Relaxed structures: Nb5In

Biaxial strain was applied to Nb5In in the (001) plane. Positive strain is tensile. The atoms and the rest of the lattice relaxed, so that the only stress is the imposed one.

Nb5In (P4/mmm), relaxed in AM05 (VASP):
{"group": "P4/mmm", "cell": {"a": 3.378, "c": 9.468}, "sites": [["In", "1d", 0.5, 0.5, 0.5], ["Nb", "1a", 0, 0, 0], ["Nb", "2g", 0, 0, 0.3221], ["Nb", "2h", 0.5, 0.5, 0.1694]]}

Nb5In (P4/mmm), relaxed in TM (VASP):
{"group": "P4/mmm", "cell": {"a": 3.401, "c": 9.507}, "sites": [["In", "1d", 0.5, 0.5, 0.5], ["Nb", "1a", 0, 0, 0], ["Nb", "2g", 0, 0, 0.3234], ["Nb", "2h", 0.5, 0.5, 0.1697]]}

Nb5In (P4/mmm), relaxed in HSE06 (our DFT code):
{"group": "P4/mmm", "cell": {"a": 3.407, "c": 9.53}, "sites": [["In", "1d", 0.5, 0.5, 0.5], ["Nb", "1a", 0, 0, 0], ["Nb", "2g", 0, 0, 0.3193], ["Nb", "2h", 0.5, 0.5, 0.1698]]}

Nb5In (P4/mmm), relaxed in optB88-vdW (SIESTA):
{"group": "P4/mmm", "cell": {"a": 3.415, "c": 9.653}, "sites": [["In", "1d", 0.5, 0.5, 0.5], ["Nb", "1a", 0, 0, 0], ["Nb", "2g", 0, 0, 0.3191], ["Nb", "2h", 0.5, 0.5, 0.1685]]}

Nb5In (P4/mmm), +1.2% biaxial strain in the (001) plane, relaxed in r2SCAN (our DFT code):
{"group": "P4/mmm", "cell": {"a": 3.457, "c": 9.444}, "sites": [["In", "1d", 0.5, 0.5, 0.5], ["Nb", "1a", 0, 0, 0], ["Nb", "2g", 0, 0, 0.3234], ["Nb", "2h", 0.5, 0.5, 0.1701]]}

Nb5In (P4/mmm), +1.2% biaxial strain in the (001) plane, relaxed in PBEsol (our DFT code):
{"group": "P4/mmm", "cell": {"a": 3.424, "c": 9.37}, "sites": [["In", "1d", 0.5, 0.5, 0.5], ["Nb", "1a", 0, 0, 0], ["Nb", "2g", 0, 0, 0.3235], ["Nb", "2h", 0.5, 0.5, 0.17]]}

Nb5In (P4/mmm), +1.2% biaxial strain in the (001) plane, relaxed in AM05 (VASP):
{"group": "P4/mmm", "cell": {"a": 3.418, "c": 9.36}, "sites": [["In", "1d", 0.5, 0.5, 0.5], ["Nb", "1a", 0, 0, 0], ["Nb", "2g", 0, 0, 0.3235], ["Nb", "2h", 0.5, 0.5, 0.1699]]}

Nb5In (P4/mmm), +1.2% biaxial strain in the (001) plane, relaxed in r2SCAN+D3(BJ)-ATM (our DFT code):
{"group": "P4/mmm", "cell": {"a": 3.446, "c": 9.408}, "sites": [["In", "1d", 0.5, 0.5, 0.5], ["Nb", "1a", 0, 0, 0], ["Nb", "2g", 0, 0, 0.3238], ["Nb", "2h", 0.5, 0.5, 0.17]]}

Nb5In (P4/mmm), +1.2% biaxial strain in the (001) plane, relaxed in TM (VASP):
{"group": "P4/mmm", "cell": {"a": 3.442, "c": 9.399}, "sites": [["In", "1d", 0.5, 0.5, 0.5], ["Nb", "1a", 0, 0, 0], ["Nb", "2g", 0, 0, 0.3247], ["Nb", "2h", 0.5, 0.5, 0.1701]]}

Nb5In (P4/mmm), +1.2% biaxial strain in the (001) plane, relaxed in HSE06 (our DFT code):
{"group": "P4/mmm", "cell": {"a": 3.448, "c": 9.423}, "sites": [["In", "1d", 0.5, 0.5, 0.5], ["Nb", "1a", 0, 0, 0], ["Nb", "2g", 0, 0, 0.3208], ["Nb", "2h", 0.5, 0.5, 0.1701]]}

Nb5In (P4/mmm), +2.4% biaxial strain in the (001) plane, relaxed in r2SCAN (our DFT code):
{"group": "P4/mmm", "cell": {"a": 3.498, "c": 9.345}, "sites": [["In", "1d", 0.5, 0.5, 0.5], ["Nb", "1a", 0, 0, 0], ["Nb", "2g", 0, 0, 0.3246], ["Nb", "2h", 0.5, 0.5, 0.1702]]}

Nb5In (P4/mmm), +2.4% biaxial strain in the (001) plane, relaxed in PBEsol (our DFT code):
{"group": "P4/mmm", "cell": {"a": 3.465, "c": 9.27}, "sites": [["In", "1d", 0.5, 0.5, 0.5], ["Nb", "1a", 0, 0, 0], ["Nb", "2g", 0, 0, 0.3247], ["Nb", "2h", 0.5, 0.5, 0.1702]]}

Nb5In (P4/mmm), +2.4% biaxial strain in the (001) plane, relaxed in AM05 (VASP):
{"group": "P4/mmm", "cell": {"a": 3.459, "c": 9.263}, "sites": [["In", "1d", 0.5, 0.5, 0.5], ["Nb", "1a", 0, 0, 0], ["Nb", "2g", 0, 0, 0.3248], ["Nb", "2h", 0.5, 0.5, 0.1701]]}

Nb5In (P4/mmm), +2.4% biaxial strain in the (001) plane, relaxed in r2SCAN+D3(BJ)-ATM (our DFT code):
{"group": "P4/mmm", "cell": {"a": 3.487, "c": 9.31}, "sites": [["In", "1d", 0.5, 0.5, 0.5], ["Nb", "1a", 0, 0, 0], ["Nb", "2g", 0, 0, 0.3251], ["Nb", "2h", 0.5, 0.5, 0.1702]]}

Nb5In (P4/mmm), +2.4% biaxial strain in the (001) plane, relaxed in TM (VASP):
{"group": "P4/mmm", "cell": {"a": 3.482, "c": 9.304}, "sites": [["In", "1d", 0.5, 0.5, 0.5], ["Nb", "1a", 0, 0, 0], ["Nb", "2g", 0, 0, 0.3259], ["Nb", "2h", 0.5, 0.5, 0.1703]]}

Nb5In (P4/mmm), +2.4% biaxial strain in the (001) plane, relaxed in HSE06 (our DFT code):
{"group": "P4/mmm", "cell": {"a": 3.489, "c": 9.322}, "sites": [["In", "1d", 0.5, 0.5, 0.5], ["Nb", "1a", 0, 0, 0], ["Nb", "2g", 0, 0, 0.3224], ["Nb", "2h", 0.5, 0.5, 0.1703]]}

Nb5In (P4/mmm), +3.6% biaxial strain in the (001) plane, relaxed in r2SCAN (our DFT code):
{"group": "P4/mmm", "cell": {"a": 3.539, "c": 9.249}, "sites": [["In", "1d", 0.5, 0.5, 0.5], ["Nb", "1a", 0, 0, 0], ["Nb", "2g", 0, 0, 0.3255], ["Nb", "2h", 0.5, 0.5, 0.1701]]}

Nb5In (P4/mmm), +3.6% biaxial strain in the (001) plane, relaxed in PBEsol (our DFT code):
{"group": "P4/mmm", "cell": {"a": 3.505, "c": 9.178}, "sites": [["In", "1d", 0.5, 0.5, 0.5], ["Nb", "1a", 0, 0, 0], ["Nb", "2g", 0, 0, 0.3258], ["Nb", "2h", 0.5, 0.5, 0.1703]]}

Nb5In (P4/mmm), +3.6% biaxial strain in the (001) plane, relaxed in AM05 (VASP):
{"group": "P4/mmm", "cell": {"a": 3.499, "c": 9.172}, "sites": [["In", "1d", 0.5, 0.5, 0.5], ["Nb", "1a", 0, 0, 0], ["Nb", "2g", 0, 0, 0.3257], ["Nb", "2h", 0.5, 0.5, 0.1702]]}

Nb5In (P4/mmm), +3.6% biaxial strain in the (001) plane, relaxed in r2SCAN+D3(BJ)-ATM (our DFT code):
{"group": "P4/mmm", "cell": {"a": 3.528, "c": 9.218}, "sites": [["In", "1d", 0.5, 0.5, 0.5], ["Nb", "1a", 0, 0, 0], ["Nb", "2g", 0, 0, 0.3259], ["Nb", "2h", 0.5, 0.5, 0.1701]]}

Nb5In (P4/mmm), +3.6% biaxial strain in the (001) plane, relaxed in TM (VASP):
{"group": "P4/mmm", "cell": {"a": 3.523, "c": 9.213}, "sites": [["In", "1d", 0.5, 0.5, 0.5], ["Nb", "1a", 0, 0, 0], ["Nb", "2g", 0, 0, 0.3267], ["Nb", "2h", 0.5, 0.5, 0.1703]]}

Nb5In (P4/mmm), +3.6% biaxial strain in the (001) plane, relaxed in HSE06 (our DFT code):
{"group": "P4/mmm", "cell": {"a": 3.53, "c": 9.224}, "sites": [["In", "1d", 0.5, 0.5, 0.5], ["Nb", "1a", 0, 0, 0], ["Nb", "2g", 0, 0, 0.3237], ["Nb", "2h", 0.5, 0.5, 0.17]]}

Nb5In (P4/mmm), +3.6% biaxial strain in the (001) plane, relaxed in optB88-vdW (SIESTA):
{"group": "P4/mmm", "cell": {"a": 3.538, "c": 9.318}, "sites": [["In", "1d", 0.5, 0.5, 0.5], ["Nb", "1a", 0, 0, 0], ["Nb", "2g", 0, 0, 0.3226], ["Nb", "2h", 0.5, 0.5, 0.1696]]}

Nb5In (P4/mmm), +3.6% biaxial strain in the (001) plane, other dimensions held, relaxed in r2SCAN (our DFT code):
{"group": "P4/mmm", "cell": {"a": 3.539, "c": 9.554}, "sites": [["In", "1d", 0.5, 0.5, 0.5], ["Nb", "1a", 0, 0, 0], ["Nb", "2g", 0, 0, 0.3212], ["Nb", "2h", 0.5, 0.5, 0.1698]]}

Nb5In (P4/mmm), +3.6% biaxial strain in the (001) plane, other dimensions held, relaxed in PBEsol (our DFT code):
{"group": "P4/mmm", "cell": {"a": 3.505, "c": 9.479}, "sites": [["In", "1d", 0.5, 0.5, 0.5], ["Nb", "1a", 0, 0, 0], ["Nb", "2g", 0, 0, 0.3216], ["Nb", "2h", 0.5, 0.5, 0.1698]]}

Nb5In (P4/mmm), +3.6% biaxial strain in the (001) plane, other dimensions held, relaxed in AM05 (VASP):
{"group": "P4/mmm", "cell": {"a": 3.499, "c": 9.468}, "sites": [["In", "1d", 0.5, 0.5, 0.5], ["Nb", "1a", 0, 0, 0], ["Nb", "2g", 0, 0, 0.3216], ["Nb", "2h", 0.5, 0.5, 0.1697]]}

Nb5In (P4/mmm), +3.6% biaxial strain in the (001) plane, other dimensions held, relaxed in r2SCAN+D3(BJ)-ATM (our DFT code):
{"group": "P4/mmm", "cell": {"a": 3.528, "c": 9.517}, "sites": [["In", "1d", 0.5, 0.5, 0.5], ["Nb", "1a", 0, 0, 0], ["Nb", "2g", 0, 0, 0.3218], ["Nb", "2h", 0.5, 0.5, 0.1698]]}

Nb5In (P4/mmm), +3.6% biaxial strain in the (001) plane, other dimensions held, relaxed in TM (VASP):
{"group": "P4/mmm", "cell": {"a": 3.523, "c": 9.507}, "sites": [["In", "1d", 0.5, 0.5, 0.5], ["Nb", "1a", 0, 0, 0], ["Nb", "2g", 0, 0, 0.3231], ["Nb", "2h", 0.5, 0.5, 0.1699]]}

Nb5In (P4/mmm), +3.6% biaxial strain in the (001) plane, other dimensions held, relaxed in HSE06 (our DFT code):
{"group": "P4/mmm", "cell": {"a": 3.53, "c": 9.529}, "sites": [["In", "1d", 0.5, 0.5, 0.5], ["Nb", "1a", 0, 0, 0], ["Nb", "2g", 0, 0, 0.3187], ["Nb", "2h", 0.5, 0.5, 0.17]]}
